Relaxed structures: Mg2ZnO3

Biaxial strain was applied to Mg2ZnO3 in the (0001) plane. Positive strain is tensile. Indices refer to the conventional cell of the ordered crystal (P-3m1). On the cubic axes of the simpler crystal in which Mg and Zn aren't told apart, (0001) is of the type {111}. The atoms and the rest of the lattice relaxed, so that the only stress is the imposed one.

Mg2ZnO3 (P-3m1), relaxed in r2SCAN+D4 (our DFT code):
{"group": "P-3m1", "cell": {"a": 2.983, "c": 14.574}, "sites": [["Mg", "1a", 0, 0, 0], ["Mg", "1b", 0, 0, 0.5], ["Mg", "2d", "1/3", "2/3", 0.8342], ["O", "2c", 0, 0, 0.2469], ["O", "2d", "1/3", "2/3", 0.0829], ["O", "2d", "1/3", "2/3", 0.5812], ["Zn", "2d", "1/3", "2/3", 0.3329]]}

Mg2ZnO3 (P-3m1), relaxed in LDA (CP2K):
{"group": "P-3m1", "cell": {"a": 2.981, "c": 14.54}, "sites": [["Mg", "1a", 0, 0, 0], ["Mg", "1b", 0, 0, 0.5], ["Mg", "2d", "1/3", "2/3", 0.8335], ["O", "2c", 0, 0, 0.2479], ["O", "2d", "1/3", "2/3", 0.0831], ["O", "2d", "1/3", "2/3", 0.5816], ["Zn", "2d", "1/3", "2/3", 0.3332]]}

Mg2ZnO3 (P-3m1), -2.4% biaxial strain in the (0001) plane, relaxed in r2SCAN (our DFT code):
{"group": "P-3m1", "cell": {"a": 2.92, "c": 14.786}, "sites": [["Mg", "1a", 0, 0, 0], ["Mg", "1b", 0, 0, 0.5], ["Mg", "2d", "1/3", "2/3", 0.8348], ["O", "2c", 0, 0, 0.2462], ["O", "2d", "1/3", "2/3", 0.0826], ["O", "2d", "1/3", "2/3", 0.5811], ["Zn", "2d", "1/3", "2/3", 0.3326]]}

Mg2ZnO3 (P-3m1), -2.4% biaxial strain in the (0001) plane, relaxed in PBEsol (our DFT code):
{"group": "P-3m1", "cell": {"a": 2.925, "c": 14.799}, "sites": [["Mg", "1a", 0, 0, 0], ["Mg", "1b", 0, 0, 0.5], ["Mg", "2d", "1/3", "2/3", 0.8345], ["O", "2c", 0, 0, 0.2466], ["O", "2d", "1/3", "2/3", 0.0827], ["O", "2d", "1/3", "2/3", 0.5812], ["Zn", "2d", "1/3", "2/3", 0.3327]]}

Mg2ZnO3 (P-3m1), -2.4% biaxial strain in the (0001) plane, relaxed in r2SCAN+D4 (our DFT code):
{"group": "P-3m1", "cell": {"a": 2.911, "c": 14.748}, "sites": [["Mg", "1a", 0, 0, 0], ["Mg", "1b", 0, 0, 0.5], ["Mg", "2d", "1/3", "2/3", 0.8348], ["O", "2c", 0, 0, 0.2461], ["O", "2d", "1/3", "2/3", 0.0826], ["O", "2d", "1/3", "2/3", 0.581], ["Zn", "2d", "1/3", "2/3", 0.3326]]}

Mg2ZnO3 (P-3m1), -2.4% biaxial strain in the (0001) plane, relaxed in LDA (CP2K):
{"group": "P-3m1", "cell": {"a": 2.91, "c": 14.723}, "sites": [["Mg", "1a", 0, 0, 0], ["Mg", "1b", 0, 0, 0.5], ["Mg", "2d", "1/3", "2/3", 0.8341], ["O", "2c", 0, 0, 0.2471], ["O", "2d", "1/3", "2/3", 0.0828], ["O", "2d", "1/3", "2/3", 0.5814], ["Zn", "2d", "1/3", "2/3", 0.3329]]}

Mg2ZnO3 (P-3m1), -1.2% biaxial strain in the (0001) plane, relaxed in r2SCAN (our DFT code):
{"group": "P-3m1", "cell": {"a": 2.956, "c": 14.699}, "sites": [["Mg", "1a", 0, 0, 0], ["Mg", "1b", 0, 0, 0.5], ["Mg", "2d", "1/3", "2/3", 0.8345], ["O", "2c", 0, 0, 0.2466], ["O", "2d", "1/3", "2/3", 0.0827], ["O", "2d", "1/3", "2/3", 0.5812], ["Zn", "2d", "1/3", "2/3", 0.3327]]}

Mg2ZnO3 (P-3m1), -1.2% biaxial strain in the (0001) plane, relaxed in PBEsol (our DFT code):
{"group": "P-3m1", "cell": {"a": 2.961, "c": 14.705}, "sites": [["Mg", "1a", 0, 0, 0], ["Mg", "1b", 0, 0, 0.5], ["Mg", "2d", "1/3", "2/3", 0.8341], ["O", "2c", 0, 0, 0.247], ["O", "2d", "1/3", "2/3", 0.0829], ["O", "2d", "1/3", "2/3", 0.5813], ["Zn", "2d", "1/3", "2/3", 0.3329]]}

Mg2ZnO3 (P-3m1), -1.2% biaxial strain in the (0001) plane, relaxed in r2SCAN+D4 (our DFT code):
{"group": "P-3m1", "cell": {"a": 2.947, "c": 14.661}, "sites": [["Mg", "1a", 0, 0, 0], ["Mg", "1b", 0, 0, 0.5], ["Mg", "2d", "1/3", "2/3", 0.8345], ["O", "2c", 0, 0, 0.2465], ["O", "2d", "1/3", "2/3", 0.0827], ["O", "2d", "1/3", "2/3", 0.5811], ["Zn", "2d", "1/3", "2/3", 0.3327]]}

Mg2ZnO3 (P-3m1), -1.2% biaxial strain in the (0001) plane, relaxed in LDA (CP2K):
{"group": "P-3m1", "cell": {"a": 2.945, "c": 14.631}, "sites": [["Mg", "1a", 0, 0, 0], ["Mg", "1b", 0, 0, 0.5], ["Mg", "2d", "1/3", "2/3", 0.8338], ["O", "2c", 0, 0, 0.2475], ["O", "2d", "1/3", "2/3", 0.083], ["O", "2d", "1/3", "2/3", 0.5814], ["Zn", "2d", "1/3", "2/3", 0.3331]]}

Mg2ZnO3 (P-3m1), +1.2% biaxial strain in the (0001) plane, relaxed in r2SCAN (our DFT code):
{"group": "P-3m1", "cell": {"a": 3.027, "c": 14.526}, "sites": [["Mg", "1a", 0, 0, 0], ["Mg", "1b", 0, 0, 0.5], ["Mg", "2d", "1/3", "2/3", 0.8338], ["O", "2c", 0, 0, 0.2474], ["O", "2d", "1/3", "2/3", 0.083], ["O", "2d", "1/3", "2/3", 0.5813], ["Zn", "2d", "1/3", "2/3", 0.333]]}

Mg2ZnO3 (P-3m1), +1.2% biaxial strain in the (0001) plane, relaxed in PBEsol (our DFT code):
{"group": "P-3m1", "cell": {"a": 3.033, "c": 14.522}, "sites": [["Mg", "1a", 0, 0, 0], ["Mg", "1b", 0, 0, 0.5], ["Mg", "2d", "1/3", "2/3", 0.8334], ["O", "2c", 0, 0, 0.2479], ["O", "2d", "1/3", "2/3", 0.0832], ["O", "2d", "1/3", "2/3", 0.5814], ["Zn", "2d", "1/3", "2/3", 0.3332]]}

Mg2ZnO3 (P-3m1), +1.2% biaxial strain in the (0001) plane, relaxed in r2SCAN+D4 (our DFT code):
{"group": "P-3m1", "cell": {"a": 3.019, "c": 14.488}, "sites": [["Mg", "1a", 0, 0, 0], ["Mg", "1b", 0, 0, 0.5], ["Mg", "2d", "1/3", "2/3", 0.8339], ["O", "2c", 0, 0, 0.2473], ["O", "2d", "1/3", "2/3", 0.083], ["O", "2d", "1/3", "2/3", 0.5813], ["Zn", "2d", "1/3", "2/3", 0.3331]]}

Mg2ZnO3 (P-3m1), +1.2% biaxial strain in the (0001) plane, relaxed in LDA (CP2K):
{"group": "P-3m1", "cell": {"a": 3.017, "c": 14.449}, "sites": [["Mg", "1a", 0, 0, 0], ["Mg", "1b", 0, 0, 0.5], ["Mg", "2d", "1/3", "2/3", 0.8331], ["O", "2c", 0, 0, 0.2484], ["O", "2d", "1/3", "2/3", 0.0833], ["O", "2d", "1/3", "2/3", 0.5817], ["Zn", "2d", "1/3", "2/3", 0.3334]]}

Mg2ZnO3 (P-3m1), +2.4% biaxial strain in the (0001) plane, relaxed in r2SCAN (our DFT code):
{"group": "P-3m1", "cell": {"a": 3.063, "c": 14.44}, "sites": [["Mg", "1a", 0, 0, 0], ["Mg", "1b", 0, 0, 0.5], ["Mg", "2d", "1/3", "2/3", 0.8335], ["O", "2c", 0, 0, 0.2478], ["O", "2d", "1/3", "2/3", 0.0832], ["O", "2d", "1/3", "2/3", 0.5814], ["Zn", "2d", "1/3", "2/3", 0.3332]]}

Mg2ZnO3 (P-3m1), +2.4% biaxial strain in the (0001) plane, relaxed in PBEsol (our DFT code):
{"group": "P-3m1", "cell": {"a": 3.069, "c": 14.43}, "sites": [["Mg", "1a", 0, 0, 0], ["Mg", "1b", 0, 0, 0.5], ["Mg", "2d", "1/3", "2/3", 0.8331], ["O", "2c", 0, 0, 0.2483], ["O", "2d", "1/3", "2/3", 0.0834], ["O", "2d", "1/3", "2/3", 0.5815], ["Zn", "2d", "1/3", "2/3", 0.3334]]}

Mg2ZnO3 (P-3m1), +2.4% biaxial strain in the (0001) plane, relaxed in r2SCAN+D4 (our DFT code):
{"group": "P-3m1", "cell": {"a": 3.055, "c": 14.402}, "sites": [["Mg", "1a", 0, 0, 0], ["Mg", "1b", 0, 0, 0.5], ["Mg", "2d", "1/3", "2/3", 0.8335], ["O", "2c", 0, 0, 0.2477], ["O", "2d", "1/3", "2/3", 0.0832], ["O", "2d", "1/3", "2/3", 0.5813], ["Zn", "2d", "1/3", "2/3", 0.3332]]}

Mg2ZnO3 (P-3m1), +2.4% biaxial strain in the (0001) plane, relaxed in LDA (CP2K):
{"group": "P-3m1", "cell": {"a": 3.053, "c": 14.357}, "sites": [["Mg", "1a", 0, 0, 0], ["Mg", "1b", 0, 0, 0.5], ["Mg", "2d", "1/3", "2/3", 0.8325], ["O", "2c", 0, 0, 0.2491], ["O", "2d", "1/3", "2/3", 0.0836], ["O", "2d", "1/3", "2/3", 0.5818], ["Zn", "2d", "1/3", "2/3", 0.3337]]}

Mg2ZnO3 (P-3m1), +2.4% biaxial strain in the (0001) plane, other dimensions held, relaxed in r2SCAN (our DFT code):
{"group": "P-3m1", "cell": {"a": 3.063, "c": 14.612}, "sites": [["Mg", "1a", 0, 0, 0], ["Mg", "1b", 0, 0, 0.5], ["Mg", "2d", "1/3", "2/3", 0.8336], ["O", "2c", 0, 0, 0.2477], ["O", "2d", "1/3", "2/3", 0.0832], ["O", "2d", "1/3", "2/3", 0.5814], ["Zn", "2d", "1/3", "2/3", 0.3332]]}

Mg2ZnO3 (P-3m1), +2.4% biaxial strain in the (0001) plane, other dimensions held, relaxed in PBEsol (our DFT code):
{"group": "P-3m1", "cell": {"a": 3.069, "c": 14.613}, "sites": [["Mg", "1a", 0, 0, 0], ["Mg", "1b", 0, 0, 0.5], ["Mg", "2d", "1/3", "2/3", 0.8331], ["O", "2c", 0, 0, 0.2483], ["O", "2d", "1/3", "2/3", 0.0834], ["O", "2d", "1/3", "2/3", 0.5815], ["Zn", "2d", "1/3", "2/3", 0.3334]]}

Mg2ZnO3 (P-3m1), +2.4% biaxial strain in the (0001) plane, other dimensions held, relaxed in r2SCAN+D4 (our DFT code):
{"group": "P-3m1", "cell": {"a": 3.055, "c": 14.574}, "sites": [["Mg", "1a", 0, 0, 0], ["Mg", "1b", 0, 0, 0.5], ["Mg", "2d", "1/3", "2/3", 0.8336], ["O", "2c", 0, 0, 0.2477], ["O", "2d", "1/3", "2/3", 0.0831], ["O", "2d", "1/3", "2/3", 0.5814], ["Zn", "2d", "1/3", "2/3", 0.3332]]}

Mg2ZnO3 (P-3m1), +2.4% biaxial strain in the (0001) plane, other dimensions held, relaxed in LDA (CP2K):
{"group": "P-3m1", "cell": {"a": 3.053, "c": 14.539}, "sites": [["Mg", "1a", 0, 0, 0], ["Mg", "1b", 0, 0, 0.5], ["Mg", "2d", "1/3", "2/3", 0.833], ["O", "2c", 0, 0, 0.2487], ["O", "2d", "1/3", "2/3", 0.0834], ["O", "2d", "1/3", "2/3", 0.5819], ["Zn", "2d", "1/3", "2/3", 0.3334]]}
